Crystal record: KYSeS (C2/m)

KYSeS was derived from KBiS2 (P-3m1) by replacing Bi by Y, then replacing 50% of the S by Se in an ordered pattern.

Method
The geometry is from r2SCAN (our DFT code, 500 eV cutoff) under symmetry constraints. Single-point runs followed with the hybrid HSE06 (our DFT code). Values from PBEsol (our DFT code) and the machine-learned potential PET-OMat-S follow a separate relaxation.

Computing times, on virtual CPUs of a shared AMD EPYC server
Method | k-points | One run
r2SCAN (our DFT code) | 6×6×6 | 88 s on 1 CPU
PBEsol (our DFT code) | 6×6×6 | 61 s on 1 CPU
r2SCAN+D3(BJ) (our DFT code) | 6×6×6 | 61 s on 1 CPU
TM (VASP) | 6×6×6 | not given
HSE06 (our DFT code) | 4×4×4 | 83 s on 2 CPUs
HISS (our DFT code) | 4×4×4 | 74 s on 2 CPUs
PET-OMat-S | n/a | under 1 s on 1 CPU
One run is the wall time to compute the 8-atom cell from scratch, at fixed geometry with those k-points, plus any analysis of its bands, orbitals and charges, which differs between methods.

The formation energy's elemental references include the S8 molecule.

Properties
Property | r2SCAN | HSE06 | PBEsol | PET-OMat-S
Band gap (eV) | 2.52 | 3.03 | 1.95 | n/a
Formation energy (eV/atom) | −2.091 | n/a | −1.815 | −1.799
Volume per atom (Å³) | 27.82 | n/a | 26.93 | 28.21
Mean static permittivity | 11.4 | n/a | 12.6 | n/a
Bulk modulus (GPa) | n/a | n/a | 41 | 38
Harmonic-mean hole mass (m_e) | 0.54 | n/a | 0.47 | n/a

In r2SCAN the gap is indirect; the valence edge is mainly Se p and S p; the conduction edge is mainly Y d.

Stability
At 0 K, r2SCAN finds no imaginary vibration at the zone centre. Its r2SCAN energy of mixing from KYS2 and KYSe2 in the P-3m1 structure is +6 meV/atom.

Structure
{"space_group": "C2/m (No. 12)", "abc_angstrom": [16.93, 4.087, 7.069], "angles": [90, 114.5, 90], "sites": [["S", "4i", 0.0957, 0, 0.763], ["Se", "4i", 0.6066, 0, 0.2714], ["K", "4i", 0.2532, 0, 0.2387], ["Y", "2a", 0, 0, 0], ["Y", "2d", 0, 0.5, 0.5]]}